Relaxed structures: B2AlN3

Films of B2AlN3 with (100) faces were cut to different thicknesses. Each has the bulk's composition, and bare surfaces. Indices refer to the conventional cell of the ordered crystal (I-4m2). The in-plane lattice was held at the bulk's, and all atoms relaxed.

The (100) surface of B2AlN3 (I-4m2), 4.1 Å film, relaxed in PBE (VASP):
18
Lattice="2.7225 0 0 0 11.9657 0 0 0 15.7225" pbc="T T F"
N 0 10.614 6.437
N 0 2.909 6.52
Al 1.361 6.093 6.517
N 0 7.171 6.498
B 1.361 9.992 6.731
B 1.361 2.277 6.753
N 1.361 1.183 7.861
B 0 3.872 7.861
N 1.361 4.706 7.861
B 0 7.988 7.861
N 1.361 8.911 7.861
Al 0 11.895 7.861
B 1.361 2.277 8.969
B 1.361 9.992 8.992
N 0 2.909 9.202
Al 1.361 6.093 9.206
N 0 7.171 9.224
N 0 10.614 9.285

The (100) surface of B2AlN3 (I-4m2), 5.4 Å film, relaxed in PBE (VASP):
24
Lattice="2.7225 0 0 0 11.9657 0 0 0 17.0837" pbc="T T F"
B 1.361 9.95 5.195
N 0 10.666 5.189
N 1.361 8.538 5.483
B 0 7.982 5.936
Al 0 11.792 6.591
N 0 7.018 6.976
N 1.361 0.917 7.143
B 1.361 2.328 7.344
N 0 2.992 7.57
Al 1.361 6.6 7.994
B 0 4.197 8.346
N 0 10.779 8.351
N 1.361 4.797 8.733
B 1.361 10.18 8.738
Al 0 0.617 9.09
N 1.361 8.975 9.514
B 0 8.311 9.74
N 0 6.9 9.941
N 1.361 1.036 10.108
Al 1.361 5.81 10.492
B 1.361 1.999 11.148
N 0 2.555 11.601
B 0 3.967 11.889
N 1.361 4.683 11.894

The (100) surface of B2AlN3 (I-4m2), 6.8 Å film, relaxed in PBE (VASP):
30
Lattice="2.7225 0 0 0 11.9657 0 0 0 18.445" pbc="T T F"
N 0 10.574 6.418
Al 1.361 6.128 6.516
N 0 2.906 6.592
N 0 7.201 6.557
B 1.361 2.281 6.85
B 1.361 9.974 6.764
Al 0 11.911 7.718
B 0 3.888 7.838
N 1.361 4.743 7.782
N 1.361 1.178 7.872
B 0 8.043 7.863
N 1.361 8.951 7.892
B 1.361 2.068 9.222
N 0 2.995 9.222
Al 1.361 5.98 9.222
N 0 7.2 9.222
B 1.361 9.876 9.222
N 0 10.769 9.222
N 1.361 1.178 10.573
B 0 3.888 10.607
B 0 8.043 10.582
N 1.361 8.951 10.553
N 1.361 4.743 10.663
Al 0 11.911 10.727
B 1.361 2.281 11.595
B 1.361 9.974 11.681
N 0 2.906 11.853
Al 1.361 6.128 11.929
N 0 7.201 11.888
N 0 10.574 12.027

The (100) surface of B2AlN3 (I-4m2), 8.2 Å film, relaxed in PBE (VASP):
36
Lattice="2.7225 0 0 0 11.9657 0 0 0 19.8062" pbc="T T F"
N 0 10.547 6.4
Al 1.361 6.124 6.524
N 0 2.917 6.617
N 0 7.198 6.581
B 1.361 9.954 6.757
B 1.361 2.285 6.868
Al 0 11.912 7.671
N 1.361 4.757 7.786
N 1.361 1.168 7.861
B 0 3.901 7.852
B 0 8.047 7.869
N 1.361 8.943 7.898
N 0 3.005 9.236
Al 1.361 5.983 9.239
B 1.361 9.872 9.231
N 0 10.751 9.189
B 1.361 2.092 9.267
N 0 7.209 9.258
N 1.361 1.226 10.548
B 0 8.075 10.54
Al 0 0 10.567
B 0 3.889 10.575
N 1.361 4.768 10.618
N 1.361 8.988 10.57
B 1.361 2.064 11.937
N 0 2.961 11.908
N 0 7.15 11.945
B 1.361 9.884 11.954
N 0 10.74 12.02
Al 1.361 5.929 12.135
B 0 8.268 12.938
B 0 3.971 13.049
N 1.361 1.215 13.226
N 1.361 8.899 13.189
Al 0 0.141 13.282
N 1.361 4.564 13.406
